Relaxed structures: Mo3Ge

The amount of Ga in Mo3Ge was varied, by putting it in place of one Ge atom in cells of 32 and 16 atoms. In each cell the atoms and the lattice relaxed.

Ga substituting for Ge in Mo3Ge (Pm-3n), 12.5% Ga, relaxed in r2SCAN (VASP):
{"group": "Im-3", "cell": {"a": 9.88}, "sites": [["Ga", "2a", 0, 0, 0], ["Ge", "6b", 0, 0, 0.5], ["Ge", "8c", 0.25, 0.25, 0.25], ["Mo", "24g", 0, 0.2498, 0.3749], ["Mo", "24g", 0, 0.2501, 0.125]]}

Ga substituting for Ge in Mo3Ge (Pm-3n), 12.5% Ga, relaxed in PBE (Quantum ESPRESSO):
{"group": "Im-3", "cell": {"a": 9.923}, "sites": [["Ga", "2a", 0, 0, 0], ["Ge", "6b", 0, 0, 0.5], ["Ge", "8c", 0.25, 0.25, 0.25], ["Mo", "24g", 0, 0.2498, 0.3749], ["Mo", "24g", 0, 0.2502, 0.125]]}

Ga substituting for Ge in Mo3Ge (Pm-3n), 25% Ga, relaxed in r2SCAN (VASP):
{"group": "Fm-3", "cell": {"a": 9.882}, "sites": [["Ga", "4a", 0, 0, 0], ["Ge", "4b", 0, 0, 0.5], ["Ge", "8c", 0.25, 0.25, 0.25], ["Mo", "48h", 0, 0.1251, 0.2501]]}

Ga substituting for Ge in Mo3Ge (Pm-3n), 25% Ga, relaxed in PBE (Quantum ESPRESSO):
{"group": "Fm-3", "cell": {"a": 9.924}, "sites": [["Ga", "4a", 0, 0, 0], ["Ge", "4b", 0, 0, 0.5], ["Ge", "8c", 0.25, 0.25, 0.25], ["Mo", "48h", 0, 0.1251, 0.2501]]}

Ga substituting for Ge in Mo3Ge (Pm-3n), 25% Ga, relaxed in PBEsol (GPAW):
{"group": "Fm-3", "cell": {"a": 9.82}, "sites": [["Ga", "4a", 0, 0, 0], ["Ge", "4b", 0, 0, 0.5], ["Ge", "8c", 0.25, 0.25, 0.25], ["Mo", "48h", 0, 0.1251, 0.2502]]}
